Relaxed structures: IrSi

In IrSi, every Ir atom was replaced by Rh, Pd, Hf or Pt. Each began in the structure of IrSi, and the atoms and the lattice relaxed within its symmetry.

RhSi (Pnma), relaxed in PBE (VASP):
{"group": "Pnma", "cell": {"a": 5.583, "b": 3.105, "c": 6.42}, "sites": [["Rh", "4c", 0.0026, 0.25, 0.7975], ["Si", "4c", 0.1846, 0.25, 0.4435]]}

HfSi (Pnma), held on the lattice of IrSi, relaxed in PBE (VASP):
{"group": "Pnma", "cell": {"a": 5.572, "b": 3.286, "c": 6.3}, "sites": [["Hf", "4c", 0.0367, 0.25, 0.8283], ["Si", "4c", 0.1337, 0.25, 0.4385]]}
